Relaxed structures: HfN

Films of HfN with (001) faces were cut to different thicknesses. Each has the bulk's composition, and bare surfaces. The in-plane lattice was held at the bulk's, and all atoms relaxed.

The (001) surface of HfN (Fm-3m), 4.5 Å film, relaxed in PBEsol:
4
Lattice="3.1831 0 0 0 3.1831 0 0 0 15.2508" pbc="T T F"
N 0 0 6.453
Hf 1.592 1.592 6.577
Hf 0 0 8.674
N 1.592 1.592 8.798
